Relaxed structures: MoN

One point defect at a time was put into MoN: N vacancy (site 2 of 2); Mo vacancy (site 2 of 2); O interstitial. The perfect cell has 48 atoms. Its lattice was held, and the atoms relaxed.

MoN (P31c), relaxed in LDA:
{"group": "P31c", "cell": {"a": 5.652, "c": 5.589}, "sites": [["Mo", "2a", 0, 0, 0.4862], ["Mo", "6c", 0.0196, 0.5104, 0.9922], ["N", "2b", "1/3", "2/3", 0.723], ["N", "6c", 0.166, 0.3331, 0.2471]]}

A neutral N vacancy (site 2 of 2) in MoN (P31c), 48-atom cell, relaxed in LDA:
{"group": "R3", "cell": {"a": 9.79, "c": 16.767}, "sites": [["Mo", "9b", 0.0001, 0.3329, 0.3295], ["Mo", "9b", 0.0002, 0.8405, 0.1642], ["Mo", "9b", 0.0003, 0.8403, 0.4966], ["Mo", "9b", 0.0007, 0.3336, 0.4958], ["Mo", "9b", 0.1577, 0.6668, 0.9974], ["Mo", "9b", 0.159, 0.6678, 0.6646], ["Mo", "9b", 0.1603, 0.667, 0.3291], ["Mo", "9b", 0.1611, 0.1608, 0.8312], ["N", "3a", 0, 0, 0.0758], ["N", "3a", 0, 0, 0.4087], ["N", "9b", 0.0003, 0.1667, 0.5819], ["N", "9b", 0.0004, 0.4998, 0.7486], ["N", "9b", 0.0004, 0.1662, 0.9151], ["N", "9b", 0.0015, 0.6667, 0.2433], ["N", "9b", 0.0033, 0.5016, 0.4152], ["N", "9b", 0.1666, 0.4996, 0.9155], ["N", "9b", 0.1682, 0.8316, 0.4149]]}

A neutral Mo vacancy (site 2 of 2) in MoN (P31c), 48-atom cell, relaxed in LDA:
{"group": "R3", "cell": {"a": 9.79, "c": 16.767}, "sites": [["Mo", "3a", 0, 0, 0.0052], ["Mo", "3a", 0, 0, 0.3202], ["Mo", "3a", 0, 0, 0.4933], ["Mo", "3a", 0, 0, 0.6624], ["Mo", "3a", 0, 0, 0.8314], ["Mo", "9b", 0.0001, 0.5091, 0.8305], ["Mo", "9b", 0.0003, 0.5098, 0.1647], ["Mo", "9b", 0.001, 0.4927, 0.9969], ["Mo", "9b", 0.0011, 0.5093, 0.4977], ["Mo", "9b", 0.1575, 0.3342, 0.6649], ["Mo", "9b", 0.1585, 0.3341, 0.9975], ["N", "9b", 0, 0.3337, 0.9082], ["N", "9b", 0.0001, 0.6678, 0.0753], ["N", "9b", 0.0003, 0.1691, 0.0824], ["N", "9b", 0.0005, 0.8334, 0.2465], ["N", "9b", 0.0008, 0.8346, 0.5817], ["N", "9b", 0.0016, 0.1677, 0.4146], ["N", "9b", 0.1668, 0.668, 0.5833], ["N", "9b", 0.1674, 0.4989, 0.4155]]}

A neutral O interstitial in MoN (P31c), 48-atom cell, relaxed in LDA:
{"group": "R3", "cell": {"a": 9.79, "c": 16.767}, "sites": [["Mo", "9b", 0.0004, 0.6668, 0.1617], ["Mo", "9b", 0.0012, 0.1582, 0.3312], ["Mo", "9b", 0.0024, 0.1775, 0.1645], ["Mo", "9b", 0.0029, 0.1749, 0.4986], ["Mo", "9b", 0.0137, 0.6795, 0.9937], ["Mo", "9b", 0.1535, 0.4845, 0.5023], ["Mo", "9b", 0.1574, 0.002, 0.6662], ["Mo", "9b", 0.1604, 0.0026, 0.0014], ["N", "3a", 0, 0, 0.2412], ["N", "3a", 0, 0, 0.5769], ["N", "3a", 0, 0, 0.9207], ["N", "9b", 0.0003, 0.5012, 0.9161], ["N", "9b", 0.0004, 0.4923, 0.5791], ["N", "9b", 0.0005, 0.3373, 0.0766], ["N", "9b", 0.0006, 0.834, 0.0828], ["N", "9b", 0.0016, 0.808, 0.7349], ["N", "9b", 0.1662, 0.1638, 0.4158], ["N", "9b", 0.1666, 0.8314, 0.5828], ["O", "3a", 0, 0, 0.7911]]}
